Computed properties of Ca8Cu3Ni (Pm)

This crystal was derived from Ca2Ni (Pnma) by replacing 75% of the Ni by Cu in an ordered pattern.

The geometry is from r2SCAN (VASP, 500 eV cutoff) under symmetry constraints. Single-point runs followed with BEEF-vdW (VASP). Values from PBEsol (VASP) and the machine-learned potential PET-OMat-S follow a separate relaxation.

Computing times, on virtual CPUs of a shared Intel Xeon server
Method | k-points | One run
r2SCAN (VASP) | 5×8×2 | not given
r2SCAN (GPAW) | 5×8×2 | 18 min on 8 CPUs
PBEsol (VASP) | 5×8×2 | not given
BEEF-vdW (VASP) | 5×8×2 | not given
PET-OMat-S | n/a | under 1 s on 1 CPU
One run is the wall time to compute the 12-atom cell from scratch, at fixed geometry with those k-points, plus any analysis of its bands, orbitals and charges, which differs between methods.

The properties listed below are for a state with no moment on Ni. BEEF-vdW is a GGA with nonlocal correlation for dispersion forces, fitted with surface chemistry in mind. The density of states is a broadened average over interpolated bands, and can be 20% or more from the value at the Fermi level itself.

The crystal is monoclinic (Pm). Its primitive cell in fractional coordinates:
a, b, c = 6.06, 4.121, 14.5 Å; α, β, γ = 90°, 89.95°, 90°
Ca 0.6306 0.25 0.6624
Ca 0.3652 0.75 0.3404
Ca 0.8667 0.75 0.1648
Ca 0.1298 0.25 0.8343
Ca 0.8623 0.25 0.4098
Ca 0.1428 0.75 0.5866
Ca 0.6317 0.75 0.9088
Ca 0.3646 0.25 0.0917
Cu 0.8941 0.25 0.015
Cu 0.1041 0.75 0.9847
Cu 0.6043 0.75 0.5147
Ni 0.4037 0.25 0.4868

Property | r2SCAN | PBEsol | PET-OMat-S | BEEF-vdW
Formation energy (eV/atom) | −0.082 | −0.090 | −0.121 | n/a
Volume per atom (Å³) | 30.18 | 28.80 | 29.69 | n/a
Bulk modulus (GPa) | n/a | n/a | 26 | n/a
Density of states within 0.4 eV of E_F (states/eV per atom) | 0.72 | 0.76 | n/a | 0.78

It has no band gap in r2SCAN.

At 0 K, PET-OMat-S finds no imaginary vibration in a supercell of 48 atoms.